Relaxed structures: TaNb2Mo2Si10

Films of TaNb2Mo2Si10 were cut with (001) or (010) faces. Each has the bulk's composition, and bare surfaces. Indices refer to the conventional cell of the ordered crystal (Fmmm). The in-plane lattice was held at the bulk's, and all atoms relaxed.

TaNb2Mo2Si10 (Fmmm), relaxed in PBEsol:
{"group": "Fmmm", "cell": {"a": 4.576, "b": 8.024, "c": 22.834}, "sites": [["Mo", "8i", 0, 0, 0.0995], ["Nb", "8i", 0, 0, 0.3002], ["Si", "8h", 0, 0.1666, 0], ["Si", "16m", 0, 0.1665, 0.4], ["Si", "16m", 0, 0.1669, 0.199], ["Ta", "4b", 0, 0, 0.5]]}

TaNb2Mo2Si10 (Fmmm), relaxed in r2SCAN+D3(BJ):
{"group": "Fmmm", "cell": {"a": 4.57, "b": 7.991, "c": 22.799}, "sites": [["Mo", "8i", 0, 0, 0.0995], ["Nb", "8i", 0, 0, 0.3001], ["Si", "8h", 0, 0.1669, 0], ["Si", "16m", 0, 0.1667, 0.4001], ["Si", "16m", 0, 0.1672, 0.1989], ["Ta", "4b", 0, 0, 0.5]]}

The (001) surface of TaNb2Mo2Si10 (Fmmm), 11.4 Å film, relaxed in r2SCAN:
15
Lattice="4.5973 0 0 -2.2986 4.0117 0 0 0 22.1255" pbc="T T F"
Nb 0 0 6.482
Si 2.299 1.306 6.588
Si 0 2.705 6.588
Mo 2.299 0 8.803
Si 0 1.305 8.751
Si 2.299 2.707 8.751
Ta 0 0 11.063
Si 2.299 1.338 11.063
Si 0 2.674 11.063
Mo 2.299 0 13.323
Si 0 1.305 13.375
Si 2.299 2.707 13.375
Si 2.299 1.306 15.537
Si 0 2.705 15.537
Nb 0 0 15.644

The (001) surface of TaNb2Mo2Si10 (Fmmm), 11.4 Å film, relaxed in PBEsol:
15
Lattice="4.5758 0 0 -2.2879 4.0118 0 0 0 22.1255" pbc="T T F"
Nb 0 0 6.503
Si 2.288 1.312 6.597
Si 0 2.7 6.597
Mo 2.288 0 8.812
Si 0 1.306 8.76
Si 2.288 2.706 8.76
Ta 0 0 11.063
Si 2.288 1.339 11.063
Si 0 2.672 11.063
Mo 2.288 0 13.314
Si 0 1.306 13.365
Si 2.288 2.706 13.365
Si 2.288 1.312 15.529
Si 0 2.7 15.529
Nb 0 0 15.623

The (001) surface of TaNb2Mo2Si10 (Fmmm), 11.4 Å film, relaxed in r2SCAN+D3(BJ):
15
Lattice="4.5698 0 0 -2.2849 3.9954 0 0 0 22.1255" pbc="T T F"
Nb 0 0 6.491
Si 2.285 1.305 6.603
Si 0 2.69 6.603
Mo 2.285 0 8.811
Si 0 1.301 8.762
Si 2.285 2.695 8.762
Ta 0 0 11.063
Si 2.285 1.335 11.063
Si 0 2.661 11.063
Mo 2.285 0 13.314
Si 0 1.301 13.363
Si 2.285 2.695 13.363
Si 2.285 1.305 15.522
Si 0 2.69 15.522
Nb 0 0 15.634

The (010) surface of TaNb2Mo2Si10 (Fmmm), 8.0 Å film, relaxed in r2SCAN:
30
Lattice="11.6946 -0.0008 0 -0.9033 4.5077 0 0 0 19.6899" pbc="T T F"
Si 2.258 0.452 6.691
Si 6.86 1.375 6.701
Si -0.452 2.254 6.701
Si 3.931 3.132 6.701
Si 8.533 4.054 6.691
Ta 0 0 7.744
Nb 4.494 0.9 7.788
Nb 6.298 3.606 7.788
Mo 9.016 1.807 7.976
Mo 1.776 2.7 7.976
Si 2.255 0.452 9.203
Si 6.777 1.358 9.219
Si -0.452 2.254 9.228
Si 4.014 3.149 9.219
Si 8.536 4.055 9.203
Si 0 0 10.462
Si 4.466 0.895 10.471
Si 8.988 1.801 10.487
Si 1.804 2.706 10.487
Si 6.325 3.612 10.471
Mo 2.227 0.446 11.714
Mo 8.564 4.061 11.714
Nb 6.749 1.353 11.901
Ta -0.452 2.254 11.946
Nb 4.042 3.154 11.901
Si 0 0 12.989
Si 4.383 0.878 12.989
Si 8.985 1.801 12.999
Si 1.806 2.706 12.999
Si 6.408 3.629 12.989

The (010) surface of TaNb2Mo2Si10 (Fmmm), 8.0 Å film, relaxed in PBEsol:
30
Lattice="11.6441 0 0 -0.8991 4.4866 0 0 0 19.6899" pbc="T T F"
Si 2.252 0.451 6.676
Si 6.831 1.369 6.685
Si -0.45 2.243 6.683
Si 3.914 3.118 6.685
Si 8.493 4.035 6.676
Ta 0 0 7.748
Nb 4.479 0.898 7.791
Nb 6.266 3.589 7.791
Mo 8.973 1.798 7.971
Mo 1.772 2.688 7.971
Si 2.246 0.45 9.2
Si 6.745 1.352 9.214
Si -0.45 2.243 9.223
Si 4 3.135 9.214
Si 8.499 4.037 9.2
Si 0 0 10.467
Si 4.449 0.892 10.476
Si 8.949 1.793 10.49
Si 1.796 2.693 10.49
Si 6.296 3.595 10.476
Mo 2.221 0.445 11.718
Mo 8.524 4.042 11.718
Nb 6.715 1.346 11.899
Ta -0.45 2.243 11.942
Nb 4.03 3.141 11.899
Si 0 0 13.007
Si 4.364 0.875 13.005
Si 8.943 1.792 13.014
Si 1.803 2.695 13.014
Si 6.381 3.612 13.005

The (010) surface of TaNb2Mo2Si10 (Fmmm), 8.0 Å film, relaxed in r2SCAN+D3(BJ):
30
Lattice="11.6259 -0.0005 0 -0.8979 4.4807 0 0 0 19.6899" pbc="T T F"
Si 2.249 0.451 6.683
Si 6.825 1.368 6.689
Si -0.449 2.24 6.691
Si 3.903 3.112 6.689
Si 8.479 4.029 6.683
Ta 0 0 7.739
Nb 4.471 0.896 7.79
Nb 6.257 3.584 7.79
Mo 8.962 1.796 7.98
Mo 1.766 2.684 7.98
Si 2.242 0.449 9.202
Si 6.736 1.35 9.218
Si -0.449 2.24 9.227
Si 3.992 3.13 9.218
Si 8.486 4.031 9.202
Si 0 0 10.463
Si 4.441 0.89 10.472
Si 8.935 1.791 10.488
Si 1.793 2.69 10.488
Si 6.287 3.59 10.472
Mo 2.215 0.444 11.71
Mo 8.513 4.036 11.71
Nb 6.706 1.344 11.9
Nb 4.022 3.136 11.9
Ta -0.449 2.24 11.951
Si 0 0 12.999
Si 4.352 0.872 13.001
Si 8.928 1.789 13.007
Si 1.8 2.691 13.007
Si 6.376 3.608 13.001
